Relaxed structures: Sb

Biaxial strain was applied to pure Sb in the (11-20) plane. Positive strain is tensile. The atoms and the rest of the lattice relaxed, so that the only stress is the imposed one.

Sb (R-3m), relaxed in PBEsol+SOC (our DFT code):
{"group": "R-3m", "cell": {"a": 4.325, "c": 11.09}, "sites": [["Sb", "6c", 0, 0, 0.2353]]}

Sb (R-3m), relaxed in vdW-DF3-opt2 (Quantum ESPRESSO):
{"group": "R-3m", "cell": {"a": 4.358, "c": 11.375}, "sites": [["Sb", "6c", 0, 0, 0.2336]]}

Sb (R-3m), relaxed in r2SCAN+D3(BJ)-ATM (our DFT code):
{"group": "R-3m", "cell": {"a": 4.325, "c": 11.385}, "sites": [["Sb", "6c", 0, 0, 0.2328]]}

Sb (R-3m), relaxed in HSE12 (our DFT code):
{"group": "R-3m", "cell": {"a": 4.302, "c": 11.688}, "sites": [["Sb", "6c", 0, 0, 0.2303]]}

Sb (R-3m), -1% biaxial strain in the (11-20) plane, relaxed in r2SCAN (our DFT code):
{"group": "C2/m", "cell": {"a": 7.442, "b": 4.364, "c": 4.567, "beta": 122.9}, "sites": [["Sb", "4i", 0.2327, 0, 0.6961]]}

Sb (R-3m), -1% biaxial strain in the (11-20) plane, relaxed in PBEsol (VASP):
{"group": "C2/m", "cell": {"a": 7.419, "b": 4.354, "c": 4.407, "beta": 124.14}, "sites": [["Sb", "4i", 0.2373, 0, 0.7104]]}

Sb (R-3m), -1% biaxial strain in the (11-20) plane, relaxed in PBEsol+SOC (our DFT code):
{"group": "C2/m", "cell": {"a": 7.416, "b": 4.35, "c": 4.416, "beta": 124.04}, "sites": [["Sb", "4i", 0.2368, 0, 0.7083]]}

Sb (R-3m), -1% biaxial strain in the (11-20) plane, relaxed in r2SCAN+D3(BJ)-ATM (our DFT code):
{"group": "C2/m", "cell": {"a": 7.416, "b": 4.35, "c": 4.497, "beta": 123.34}, "sites": [["Sb", "4i", 0.234, 0, 0.7006]]}

Sb (R-3m), -1% biaxial strain in the (11-20) plane, relaxed in HSE06 (our DFT code):
{"group": "C2/m", "cell": {"a": 7.396, "b": 4.339, "c": 4.555, "beta": 122.77}, "sites": [["Sb", "4i", 0.2325, 0, 0.6951]]}

Sb (R-3m), -1% biaxial strain in the (11-20) plane, relaxed in HSE12 (our DFT code):
{"group": "C2/m", "cell": {"a": 7.375, "b": 4.327, "c": 4.572, "beta": 122.53}, "sites": [["Sb", "4i", 0.2318, 0, 0.6929]]}

Sb (R-3m), -1% biaxial strain in the (11-20) plane, relaxed in LDA (CP2K):
{"group": "C2/m", "cell": {"a": 7.374, "b": 4.325, "c": 4.419, "beta": 123.8}, "sites": [["Sb", "4i", 0.2354, 0, 0.7052]]}

Sb (R-3m), -0.5% biaxial strain in the (11-20) plane, relaxed in r2SCAN (our DFT code):
{"group": "C2/m", "cell": {"a": 7.48, "b": 4.35, "c": 4.59, "beta": 122.9}, "sites": [["Sb", "4i", 0.2319, 0, 0.6951]]}

Sb (R-3m), -0.5% biaxial strain in the (11-20) plane, relaxed in PBEsol (VASP):
{"group": "C2/m", "cell": {"a": 7.457, "b": 4.341, "c": 4.429, "beta": 124.14}, "sites": [["Sb", "4i", 0.2367, 0, 0.7092]]}

Sb (R-3m), -0.5% biaxial strain in the (11-20) plane, relaxed in PBEsol+SOC (our DFT code):
{"group": "C2/m", "cell": {"a": 7.454, "b": 4.338, "c": 4.439, "beta": 124.04}, "sites": [["Sb", "4i", 0.236, 0, 0.707]]}

Sb (R-3m), -0.5% biaxial strain in the (11-20) plane, relaxed in r2SCAN+D3(BJ)-ATM (our DFT code):
{"group": "C2/m", "cell": {"a": 7.453, "b": 4.337, "c": 4.52, "beta": 123.34}, "sites": [["Sb", "4i", 0.2334, 0, 0.6994]]}

Sb (R-3m), -0.5% biaxial strain in the (11-20) plane, relaxed in HSE06 (our DFT code):
{"group": "C2/m", "cell": {"a": 7.433, "b": 4.326, "c": 4.578, "beta": 122.77}, "sites": [["Sb", "4i", 0.2317, 0, 0.6941]]}

Sb (R-3m), -0.5% biaxial strain in the (11-20) plane, relaxed in HSE12 (our DFT code):
{"group": "C2/m", "cell": {"a": 7.412, "b": 4.315, "c": 4.595, "beta": 122.53}, "sites": [["Sb", "4i", 0.2311, 0, 0.692]]}

Sb (R-3m), -0.5% biaxial strain in the (11-20) plane, relaxed in LDA (CP2K):
{"group": "C2/m", "cell": {"a": 7.411, "b": 4.313, "c": 4.441, "beta": 123.8}, "sites": [["Sb", "4i", 0.2349, 0, 0.704]]}

Sb (R-3m), +0.5% biaxial strain in the (11-20) plane, relaxed in r2SCAN (our DFT code):
{"group": "C2/m", "cell": {"a": 7.555, "b": 4.329, "c": 4.636, "beta": 122.9}, "sites": [["Sb", "4i", 0.2306, 0, 0.6928]]}

Sb (R-3m), +0.5% biaxial strain in the (11-20) plane, relaxed in PBEsol (VASP):
{"group": "C2/m", "cell": {"a": 7.532, "b": 4.313, "c": 4.474, "beta": 124.14}, "sites": [["Sb", "4i", 0.2354, 0, 0.707]]}

Sb (R-3m), +0.5% biaxial strain in the (11-20) plane, relaxed in PBEsol+SOC (our DFT code):
{"group": "C2/m", "cell": {"a": 7.528, "b": 4.312, "c": 4.483, "beta": 124.04}, "sites": [["Sb", "4i", 0.2346, 0, 0.7048]]}

Sb (R-3m), +0.5% biaxial strain in the (11-20) plane, relaxed in r2SCAN+D3(BJ)-ATM (our DFT code):
{"group": "C2/m", "cell": {"a": 7.528, "b": 4.312, "c": 4.565, "beta": 123.34}, "sites": [["Sb", "4i", 0.2321, 0, 0.6972]]}

Sb (R-3m), +0.5% biaxial strain in the (11-20) plane, relaxed in HSE06 (our DFT code):
{"group": "C2/m", "cell": {"a": 7.508, "b": 4.302, "c": 4.624, "beta": 122.77}, "sites": [["Sb", "4i", 0.2303, 0, 0.692]]}

Sb (R-3m), +0.5% biaxial strain in the (11-20) plane, relaxed in HSE12 (our DFT code):
{"group": "C2/m", "cell": {"a": 7.487, "b": 4.292, "c": 4.641, "beta": 122.53}, "sites": [["Sb", "4i", 0.2297, 0, 0.6899]]}

Sb (R-3m), +0.5% biaxial strain in the (11-20) plane, relaxed in LDA (CP2K):
{"group": "C2/m", "cell": {"a": 7.485, "b": 4.287, "c": 4.486, "beta": 123.8}, "sites": [["Sb", "4i", 0.2337, 0, 0.7019]]}

Sb (R-3m), +1% biaxial strain in the (11-20) plane, relaxed in r2SCAN (our DFT code):
{"group": "C2/m", "cell": {"a": 7.593, "b": 4.317, "c": 4.659, "beta": 122.9}, "sites": [["Sb", "4i", 0.2299, 0, 0.6916]]}

Sb (R-3m), +1% biaxial strain in the (11-20) plane, relaxed in PBEsol (VASP):
{"group": "C2/m", "cell": {"a": 7.569, "b": 4.299, "c": 4.496, "beta": 124.14}, "sites": [["Sb", "4i", 0.2347, 0, 0.7059]]}

Sb (R-3m), +1% biaxial strain in the (11-20) plane, relaxed in PBEsol+SOC (our DFT code):
{"group": "C2/m", "cell": {"a": 7.566, "b": 4.299, "c": 4.506, "beta": 124.04}, "sites": [["Sb", "4i", 0.2337, 0, 0.7037]]}

Sb (R-3m), +1% biaxial strain in the (11-20) plane, relaxed in vdW-DF3-opt2 (Quantum ESPRESSO):
{"group": "C2/m", "cell": {"a": 7.625, "b": 4.332, "c": 4.596, "beta": 123.57}, "sites": [["Sb", "4i", 0.2322, 0, 0.6989]]}

Sb (R-3m), +1% biaxial strain in the (11-20) plane, relaxed in r2SCAN+D3(BJ)-ATM (our DFT code):
{"group": "C2/m", "cell": {"a": 7.566, "b": 4.3, "c": 4.588, "beta": 123.34}, "sites": [["Sb", "4i", 0.2315, 0, 0.6961]]}

Sb (R-3m), +1% biaxial strain in the (11-20) plane, relaxed in HSE06 (our DFT code):
{"group": "C2/m", "cell": {"a": 7.545, "b": 4.292, "c": 4.647, "beta": 122.77}, "sites": [["Sb", "4i", 0.2297, 0, 0.6909]]}

Sb (R-3m), +1% biaxial strain in the (11-20) plane, relaxed in HSE12 (our DFT code):
{"group": "C2/m", "cell": {"a": 7.524, "b": 4.282, "c": 4.664, "beta": 122.53}, "sites": [["Sb", "4i", 0.229, 0, 0.6889]]}

Sb (R-3m), +1% biaxial strain in the (11-20) plane, relaxed in LDA (CP2K):
{"group": "C2/m", "cell": {"a": 7.523, "b": 4.274, "c": 4.508, "beta": 123.8}, "sites": [["Sb", "4i", 0.2331, 0, 0.7008]]}

Sb (R-3m), +1% biaxial strain in the (11-20) plane, other dimensions held, relaxed in r2SCAN (our DFT code):
{"group": "C2/m", "cell": {"a": 7.593, "b": 4.34, "c": 4.659, "beta": 122.9}, "sites": [["Sb", "4i", 0.23, 0, 0.6912]]}

Sb (R-3m), +1% biaxial strain in the (11-20) plane, other dimensions held, relaxed in PBEsol (VASP):
{"group": "C2/m", "cell": {"a": 7.569, "b": 4.327, "c": 4.496, "beta": 124.14}, "sites": [["Sb", "4i", 0.2347, 0, 0.7052]]}

Sb (R-3m), +1% biaxial strain in the (11-20) plane, other dimensions held, relaxed in PBEsol+SOC (our DFT code):
{"group": "C2/m", "cell": {"a": 7.566, "b": 4.325, "c": 4.506, "beta": 124.04}, "sites": [["Sb", "4i", 0.2339, 0, 0.703]]}

Sb (R-3m), +1% biaxial strain in the (11-20) plane, other dimensions held, relaxed in r2SCAN+D3(BJ)-ATM (our DFT code):
{"group": "C2/m", "cell": {"a": 7.566, "b": 4.325, "c": 4.588, "beta": 123.34}, "sites": [["Sb", "4i", 0.2315, 0, 0.6955]]}

Sb (R-3m), +1% biaxial strain in the (11-20) plane, other dimensions held, relaxed in HSE06 (our DFT code):
{"group": "C2/m", "cell": {"a": 7.545, "b": 4.313, "c": 4.647, "beta": 122.77}, "sites": [["Sb", "4i", 0.2297, 0, 0.6905]]}

Sb (R-3m), +1% biaxial strain in the (11-20) plane, other dimensions held, relaxed in HSE12 (our DFT code):
{"group": "C2/m", "cell": {"a": 7.524, "b": 4.301, "c": 4.664, "beta": 122.53}, "sites": [["Sb", "4i", 0.2289, 0, 0.6884]]}

Sb (R-3m), +1% biaxial strain in the (11-20) plane, other dimensions held, relaxed in LDA (CP2K):
{"group": "C2/m", "cell": {"a": 7.523, "b": 4.3, "c": 4.508, "beta": 123.8}, "sites": [["Sb", "4i", 0.2331, 0, 0.7002]]}
